Relaxed structures: SrIn5

Films of SrIn5 with (100) faces were cut to different thicknesses. Each has the bulk's composition, and bare surfaces. The in-plane lattice was held at the bulk's, and all atoms relaxed.

SrIn5 (Cmmm), relaxed in PBEsol:
{"group": "Cmmm", "cell": {"a": 4.68, "b": 13.619, "c": 5.022}, "sites": [["In", "2c", 0, 0.5, 0.5], ["In", "4i", 0, 0.3216, 0], ["In", "4j", 0, 0.172, 0.5], ["Sr", "2a", 0, 0, 0]]}

The (100) surface of SrIn5 (Cmmm), 4.7 Å film, relaxed in r2SCAN:
12
Lattice="13.7774 0 0 0 5.104 0 0 0 15.3408" pbc="T T F"
Sr 6.889 0 6.118
In 2.502 0 6.418
In 11.276 0 6.418
In 4.328 2.552 6.369
In 9.449 2.552 6.369
In 0 2.552 6.835
In 6.889 2.552 8.506
In 4.387 0 8.923
In 9.39 0 8.923
In 2.561 2.552 8.971
In 11.217 2.552 8.971
Sr 0 0 9.223

The (100) surface of SrIn5 (Cmmm), 4.7 Å film, relaxed in PBEsol:
12
Lattice="13.6182 0 0 0 5.0224 0 0 0 15.3408" pbc="T T F"
Sr 6.809 0 6.108
In 4.266 2.511 6.357
In 9.353 2.511 6.357
In 2.419 0 6.457
In 11.199 0 6.457
In 0 2.511 6.838
In 6.809 2.511 8.503
In 4.39 0 8.884
In 9.228 0 8.884
In 2.543 2.511 8.984
In 11.075 2.511 8.984
Sr 0 0 9.233

The (100) surface of SrIn5 (Cmmm), 7.0 Å film, relaxed in r2SCAN:
18
Lattice="13.7774 0 0 0 5.104 0 0 0 17.6816" pbc="T T F"
Sr 6.889 0 6.058
In 4.568 2.552 6.536
In 9.209 2.552 6.536
In 2.722 0 6.646
In 11.055 0 6.646
In 0 2.552 6.588
Sr 0 0 8.841
In 4.881 0 8.841
In 8.896 0 8.841
In 2.413 2.552 8.841
In 6.889 2.552 8.841
In 11.364 2.552 8.841
In 2.722 0 11.035
In 11.055 0 11.035
In 0 2.552 11.094
In 4.568 2.552 11.146
In 9.209 2.552 11.146
Sr 6.889 0 11.624

The (100) surface of SrIn5 (Cmmm), 7.0 Å film, relaxed in PBEsol:
18
Lattice="13.6182 0 0 0 5.0224 0 0 0 17.6816" pbc="T T F"
Sr 6.809 0 6.126
In 2.617 0 6.592
In 11.001 0 6.592
In 0 2.511 6.619
In 4.505 2.511 6.555
In 9.113 2.511 6.555
Sr 0 0 8.841
In 4.741 0 8.841
In 8.877 0 8.841
In 2.396 2.511 8.841
In 6.809 2.511 8.841
In 11.222 2.511 8.841
In 2.617 0 11.09
In 11.001 0 11.09
In 0 2.511 11.062
In 4.505 2.511 11.127
In 9.113 2.511 11.127
Sr 6.809 0 11.556

The (100) surface of SrIn5 (Cmmm), 9.4 Å film, relaxed in r2SCAN:
24
Lattice="13.7774 0 0 0 5.104 0 0 0 20.0224" pbc="T T F"
In 0 2.552 6.32
In 2.742 0 6.359
Sr 6.889 0 6.402
In 11.035 0 6.359
In 4.454 2.552 6.521
In 9.324 2.552 6.521
Sr 0 0 8.63
In 2.377 2.552 8.835
In 11.4 2.552 8.835
In 4.495 0 8.914
In 9.283 0 8.914
In 6.889 2.552 8.858
In 2.394 0 11.108
In 11.383 0 11.108
In 0 2.552 11.165
In 4.511 2.552 11.187
In 9.266 2.552 11.187
Sr 6.889 0 11.392
In 2.435 2.552 13.501
In 11.342 2.552 13.501
Sr 0 0 13.621
In 4.146 0 13.663
In 9.631 0 13.663
In 6.889 2.552 13.703

The (100) surface of SrIn5 (Cmmm), 9.4 Å film, relaxed in PBEsol:
24
Lattice="13.6182 0 0 0 5.0224 0 0 0 20.0224" pbc="T T F"
In 2.572 0 6.33
In 11.046 0 6.33
Sr 6.809 0 6.378
In 0 2.511 6.446
In 4.362 2.511 6.507
In 9.257 2.511 6.507
Sr 0 0 8.743
In 4.392 0 8.844
In 9.226 0 8.844
In 6.809 2.511 8.8
In 2.332 2.511 8.851
In 11.286 2.511 8.851
In 2.417 0 11.178
In 11.202 0 11.178
In 0 2.511 11.223
In 4.477 2.511 11.172
In 9.141 2.511 11.172
Sr 6.809 0 11.28
In 2.448 2.511 13.515
In 11.171 2.511 13.515
Sr 0 0 13.645
In 6.809 2.511 13.577
In 4.237 0 13.692
In 9.381 0 13.692
